Trigonal In2SnI6 from first principles

In2SnI6 was derived from Ga2SnI6 (R3) by replacing Ga by In.

The geometry is from HSE06+D3 (VASP, 450 eV cutoff) under symmetry constraints. Values from r2SCAN+D3(BJ) (VASP) and the machine-learned potential SevenNet-0+D3(BJ) follow a separate relaxation.

Computing times, on virtual CPUs of a shared Intel Xeon server
Method | k-points | One run
HSE06+D3 (VASP) | 2×2×2 | 5.9 min on 8 CPUs
r2SCAN+D3(BJ) (VASP) | 4×4×4 | 3.4 min on 6 CPUs
r2SCAN (VASP) | 4×4×4 | 8.1 min on 2 CPUs
SCAN+rVV10 (VASP) | 4×4×4 | 5.6 min on 12 CPUs
B3PW91 (VASP) | 2×2×2 | 2 min on 12 CPUs
SevenNet-0+D3(BJ) | n/a | under 1 s on 1 CPU
One run is the wall time to compute the 9-atom cell from scratch, at fixed geometry with those k-points, plus any analysis of its bands, orbitals and charges, which differs between methods. Semilocal runs correct the energies, forces and stresses of HSE06+D3 (VASP) for a coarse k-mesh, and a single run's time leaves them out.

Spin-orbit coupling is left out of the properties listed below, though the crystal holds I. The formation energy's elemental references include the I2 molecule. HSE06+D3 (VASP): In tests on layered crystals, this functional mostly had a layer's own lattice within 1%, but put the layers 2 to 3% too far apart. The HSE06+D3 k-mesh is coarse, which can put its gap about 0.05 eV off.

The crystal is trigonal (R3). Its primitive cell in extended XYZ format, in Å:
9
Lattice="3.8324 2.2126 8.1529 -3.8324 2.2126 8.1529 0 -4.4253 8.1529" pbc="T T T"
In 0 0 0.167
In 0 0 21.914
Sn 0 0 15.138
I -1.192 2.369 9.201
I 2.647 -0.152 9.201
I -1.455 -2.216 9.201
I 1.181 -2.068 12.911
I -2.382 0.011 12.911
I 1.201 2.057 12.911

Sn has 6 I at 3.25 to 3.26 Å.

At 0 K, SevenNet-0+D3(BJ) finds no imaginary vibration in a supercell of 72 atoms.

Property | Method and value
Band gap (eV) | HSE06+D3 gives 2.32, r2SCAN+D3(BJ) gives 1.89
Formation energy (eV/atom) | r2SCAN+D3(BJ) gives −0.783, SevenNet-0+D3(BJ) gives −0.776
Volume per atom (Å³) | HSE06+D3 gives 46.09, r2SCAN+D3(BJ) gives 43.57, SevenNet-0+D3(BJ) gives 41.43
Bulk modulus (GPa) | SevenNet-0+D3(BJ) gives 15
Harmonic-mean electron mass (m_e) | r2SCAN+D3(BJ) gives 0.489
Harmonic-mean hole mass (m_e) | r2SCAN+D3(BJ) gives 1.17

In HSE06+D3 the gap is direct; the valence edge is mainly I p; the conduction edge is mainly In s and I p.